Relaxed structures: Sb2Ga2SSe5

In Sb2Ga2SSe5, a fraction x of the Se atoms was replaced by Te. Every composition used one cell of 10 atoms with 5 of these sites, and the atoms and the lattice relaxed.

Sb2Ga2SSe5 (Cm), relaxed in r2SCAN+D3(BJ) (VASP):
{"group": "Cm", "cell": {"a": 19.814, "b": 3.734, "c": 6.876, "beta": 107.09}, "sites": [["Ga", "2a", 0.0944, 0.5, 0.9603], ["Ga", "2a", 0.1023, 0, 0.4683], ["S", "2a", 0.0077, 0, 0.9642], ["Sb", "2a", 0.407, 0.5, 0.5757], ["Sb", "2a", 0.4107, 0, 0.0741], ["Se", "2a", 0.0085, 0.5, 0.4723], ["Se", "2a", 0.1607, 0, 0.8387], ["Se", "2a", 0.1612, 0.5, 0.3296], ["Se", "2a", 0.3219, 0, 0.6584], ["Se", "2a", 0.3257, 0.5, 0.1583]]}

Sb2Ga2STeSe4 (Cm), relaxed in rev-vdW-DF2 (VASP):
{"group": "Cm", "cell": {"a": 19.929, "b": 3.834, "c": 7.032, "beta": 107.22}, "sites": [["Ga", "2a", 0.0917, 0.5, 0.9652], ["Ga", "2a", 0.101, 0, 0.4569], ["S", "2a", 0.0049, 0, 0.9651], ["Sb", "2a", 0.407, 0.5, 0.5753], ["Sb", "2a", 0.4109, 0, 0.0756], ["Se", "2a", 0.0068, 0.5, 0.4698], ["Se", "2a", 0.1604, 0.5, 0.3259], ["Se", "2a", 0.322, 0, 0.6581], ["Se", "2a", 0.3262, 0.5, 0.1619], ["Te", "2a", 0.1692, 0, 0.8462]]}

Sb2Ga2STe3Se2 (Cm), unstable to distortion according to a learned potential, relaxed in rev-vdW-DF2 (VASP):
{"group": "Cm", "cell": {"a": 20.626, "b": 3.936, "c": 7.032, "beta": 107.79}, "sites": [["Ga", "2a", 0.0862, 0.5, 0.9509], ["Ga", "2a", 0.1112, 0, 0.4677], ["S", "2a", 0.003, 0, 0.9677], ["Sb", "2a", 0.4066, 0.5, 0.5712], ["Sb", "2a", 0.4108, 0, 0.0665], ["Se", "2a", 0.16, 0.5, 0.3197], ["Se", "2a", 0.3314, 0.5, 0.1587], ["Te", "2a", 0.0105, 0.5, 0.4894], ["Te", "2a", 0.1698, 0, 0.8654], ["Te", "2a", 0.3105, 0, 0.6427]]}

Sb2Ga2STe4Se (Cm), unstable to distortion according to a learned potential, relaxed in rev-vdW-DF2 (VASP):
{"group": "Cm", "cell": {"a": 20.706, "b": 3.96, "c": 7.136, "beta": 106.87}, "sites": [["Ga", "2a", 0.0884, 0.5, 0.9585], ["Ga", "2a", 0.1086, 0, 0.4602], ["S", "2a", 0.0066, 0, 0.9688], ["Sb", "2a", 0.4075, 0.5, 0.5774], ["Sb", "2a", 0.4147, 0, 0.0685], ["Se", "2a", 0.1602, 0.5, 0.3179], ["Te", "2a", 0.0096, 0.5, 0.4835], ["Te", "2a", 0.1675, 0, 0.8515], ["Te", "2a", 0.3134, 0, 0.655], ["Te", "2a", 0.3235, 0.5, 0.1587]]}

Sb2Ga2STe5 (Cm), unstable to distortion according to a learned potential, relaxed in rev-vdW-DF2 (VASP):
{"group": "Cm", "cell": {"a": 20.797, "b": 4.031, "c": 7.251, "beta": 107.59}, "sites": [["Ga", "2a", 0.0843, 0.5, 0.9383], ["Ga", "2a", 0.1082, 0, 0.4738], ["S", "2a", 0.0028, 0, 0.961], ["Sb", "2a", 0.4095, 0.5, 0.5817], ["Sb", "2a", 0.4138, 0, 0.0671], ["Te", "2a", 0.0089, 0.5, 0.488], ["Te", "2a", 0.165, 0.5, 0.3205], ["Te", "2a", 0.1667, 0, 0.8562], ["Te", "2a", 0.3161, 0, 0.657], ["Te", "2a", 0.3247, 0.5, 0.1566]]}
